Relaxed structures: MgPd2Ag6

Films of MgPd2Ag6 with (001) faces were cut to different thicknesses. Each has the bulk's composition, and bare surfaces. Indices refer to the conventional cell of the ordered crystal (C2/m). The in-plane lattice was held at the bulk's, and all atoms relaxed.

MgPd2Ag6 (C2/m), relaxed in PBEsol (VASP):
{"group": "C2/m", "cell": {"a": 12.17, "b": 3.973, "c": 6.333, "beta": 108.59}, "sites": [["Ag", "4i", 0.1095, 0, 0.662], ["Ag", "4i", 0.1663, 0.5, 0.0011], ["Ag", "4i", 0.2233, 0, 0.3357], ["Mg", "2a", 0, 0, 0], ["Pd", "4i", 0.0529, 0.5, 0.3266]]}

The (001) surface of MgPd2Ag6 (C2/m), 6.0 Å film, relaxed in r2SCAN (VASP):
9
Lattice="4.0043 0 0 -2.0021 6.1868 0 0 0 17.0581" pbc="T T F"
Ag 2.002 2.11 6.48
Ag 2.002 6.158 6.48
Pd 0 4.134 6.695
Ag 2.002 0.038 8.529
Ag 0 2.043 8.529
Mg 2.002 4.134 8.529
Pd 0 4.134 10.363
Ag 2.002 2.11 10.578
Ag 2.002 6.158 10.578

The (001) surface of MgPd2Ag6 (C2/m), 6.0 Å film, relaxed in PBEsol (VASP):
9
Lattice="3.9727 0 0 -1.9864 6.0852 0 0 0 17.0581" pbc="T T F"
Ag 1.986 2.069 6.503
Ag 1.986 6.063 6.503
Pd 0 4.066 6.689
Ag 1.986 0.037 8.529
Ag 0 2.01 8.529
Mg 1.986 4.066 8.529
Pd 0 4.066 10.369
Ag 1.986 2.069 10.555
Ag 1.986 6.063 10.555

The (001) surface of MgPd2Ag6 (C2/m), 12.0 Å film, relaxed in r2SCAN (VASP):
18
Lattice="4.0043 0 0 -2.0021 6.1868 0 0 0 23.0609" pbc="T T F"
Ag 2.002 2.11 6.442
Ag 2.002 6.156 6.437
Pd 0 4.135 6.661
Ag 2.002 0.023 8.488
Ag 0 2.058 8.483
Mg 2.002 4.136 8.514
Ag 0 0.016 10.534
Pd 0 4.122 10.456
Ag 2.002 2.09 10.554
Ag 2.002 0.011 12.527
Ag 2.002 4.125 12.507
Pd 0 2.093 12.605
Mg 2.002 2.079 14.547
Ag 0 0.005 14.573
Ag 0 4.157 14.578
Pd 0 2.08 16.4
Ag 2.002 0.058 16.624
Ag 2.002 4.104 16.619

The (001) surface of MgPd2Ag6 (C2/m), 12.0 Å film, relaxed in PBEsol (VASP):
18
Lattice="3.9727 0 0 -1.9864 6.0852 0 0 0 23.0609" pbc="T T F"
Ag 1.986 2.066 6.494
Ag 1.986 6.062 6.49
Pd 0 4.066 6.681
Ag 1.986 0.02 8.518
Ag 0 2.024 8.512
Mg 1.986 4.067 8.54
Ag 0 0.018 10.543
Pd 0 4.052 10.486
Ag 1.986 2.051 10.56
Ag 1.986 0.01 12.518
Ag 1.986 4.062 12.501
Pd 0 2.06 12.575
Ag 0 0.007 14.543
Mg 1.986 2.046 14.521
Ag 0 4.088 14.549
Pd 0 2.047 16.38
Ag 1.986 0.05 16.571
Ag 1.986 4.047 16.567

The (001) surface of MgPd2Ag6 (C2/m), 18.0 Å film, relaxed in r2SCAN (VASP):
27
Lattice="4.0043 0 0 -2.0021 6.1868 0 0 0 29.0636" pbc="T T F"
Ag 2.002 6.155 6.448
Ag 2.002 2.11 6.453
Pd 0 4.134 6.661
Ag 2.002 0.022 8.481
Ag 0 2.06 8.478
Mg 2.002 4.137 8.505
Pd 0 4.124 10.446
Ag 0 0.018 10.523
Ag 2.002 2.09 10.543
Ag 2.002 0.013 12.506
Ag 2.002 4.125 12.485
Pd 0 2.097 12.583
Ag 0 0.028 14.524
Mg 2.002 2.081 14.532
Ag 0 4.133 14.54
Pd 0 2.065 16.481
Ag 2.002 0.037 16.578
Ag 2.002 4.149 16.558
Ag 2.002 2.072 18.521
Ag 0 4.144 18.54
Pd 0 0.038 18.617
Mg 2.002 0.025 20.558
Ag 0 2.102 20.586
Ag 2.002 4.14 20.583
Pd 0 0.027 22.402
Ag 2.002 2.052 22.61
Ag 0 4.193 22.616

The (001) surface of MgPd2Ag6 (C2/m), 18.0 Å film, relaxed in PBEsol (VASP):
27
Lattice="3.9727 0 0 -1.9864 6.0852 0 0 0 29.0636" pbc="T T F"
Ag 1.986 2.068 6.527
Ag 1.986 6.061 6.522
Pd 0 4.066 6.709
Ag 1.986 0.022 8.536
Ag 0 2.025 8.531
Mg 1.986 4.068 8.558
Pd 0 4.055 10.504
Ag 0 0.018 10.56
Ag 1.986 2.052 10.575
Ag 1.986 0.012 12.525
Ag 1.986 4.061 12.509
Pd 0 2.062 12.581
Ag 0 0.026 14.524
Mg 1.986 2.047 14.532
Ag 0 4.067 14.54
Pd 0 2.031 16.483
Ag 1.986 4.081 16.538
Ag 1.986 0.032 16.555
Ag 1.986 2.041 18.488
Ag 0 4.075 18.504
Pd 0 0.038 18.56
Mg 1.986 0.025 20.505
Ag 0 2.068 20.532
Ag 1.986 4.071 20.528
Pd 0 0.027 22.355
Ag 1.986 2.025 22.537
Ag 0 4.117 22.541
